Relaxed structures: VNi2Ga

In VNi2Ga, every Ni atom was replaced by Fe or Pt. Each began in the structure of VNi2Ga, and the atoms and the lattice relaxed within its symmetry.

VNi2Ga (Fm-3m), relaxed in PBEsol (VASP):
{"group": "Fm-3m", "cell": {"a": 5.724}, "sites": [["Ga", "4a", 0, 0, 0], ["Ni", "8c", 0.25, 0.25, 0.25], ["V", "4b", 0, 0, 0.5]]}

VNi2Ga (Fm-3m), relaxed in LDA (GPAW):
{"group": "Fm-3m", "cell": {"a": 5.673}, "sites": [["Ga", "4a", 0, 0, 0], ["Ni", "8c", 0.25, 0.25, 0.25], ["V", "4b", 0, 0, 0.5]]}

VNi2Ga (Fm-3m), relaxed in r2SCAN (GPAW):
{"group": "Fm-3m", "cell": {"a": 5.755}, "sites": [["Ga", "4a", 0, 0, 0], ["Ni", "8c", 0.25, 0.25, 0.25], ["V", "4b", 0, 0, 0.5]]}

VFe2Ga (Fm-3m), relaxed in PBEsol (VASP):
{"group": "Fm-3m", "cell": {"a": 5.645}, "sites": [["Fe", "8c", 0.25, 0.25, 0.25], ["Ga", "4a", 0, 0, 0], ["V", "4b", 0, 0, 0.5]]}

VFe2Ga (Fm-3m), relaxed in r2SCAN (GPAW):
{"group": "Fm-3m", "cell": {"a": 5.691}, "sites": [["Fe", "8c", 0.25, 0.25, 0.25], ["Ga", "4a", 0, 0, 0], ["V", "4b", 0, 0, 0.5]]}

VPt2Ga (Fm-3m), spin-polarized, unstable to distortion according to a learned potential, relaxed in LDA (GPAW):
{"group": "Fm-3m", "cell": {"a": 6.111}, "sites": [["Ga", "4a", 0, 0, 0], ["Pt", "8c", 0.25, 0.25, 0.25], ["V", "4b", 0, 0, 0.5]]}

VPt2Ga (Fm-3m), held on the lattice of VNi2Ga, spin-polarized, relaxed in PBEsol (VASP):
{"group": "Fm-3m", "cell": {"a": 5.724}, "sites": [["Ga", "4a", 0, 0, 0], ["Pt", "8c", 0.25, 0.25, 0.25], ["V", "4b", 0, 0, 0.5]]}

VPt2Ga (Fm-3m), held on the lattice of VNi2Ga, spin-polarized, relaxed in LDA (GPAW) (doubtful):
{"group": "Fm-3m", "cell": {"a": 5.673}, "sites": [["Ga", "4a", 0, 0, 0], ["Pt", "8c", 0.25, 0.25, 0.25], ["V", "4b", 0, 0, 0.5]]}
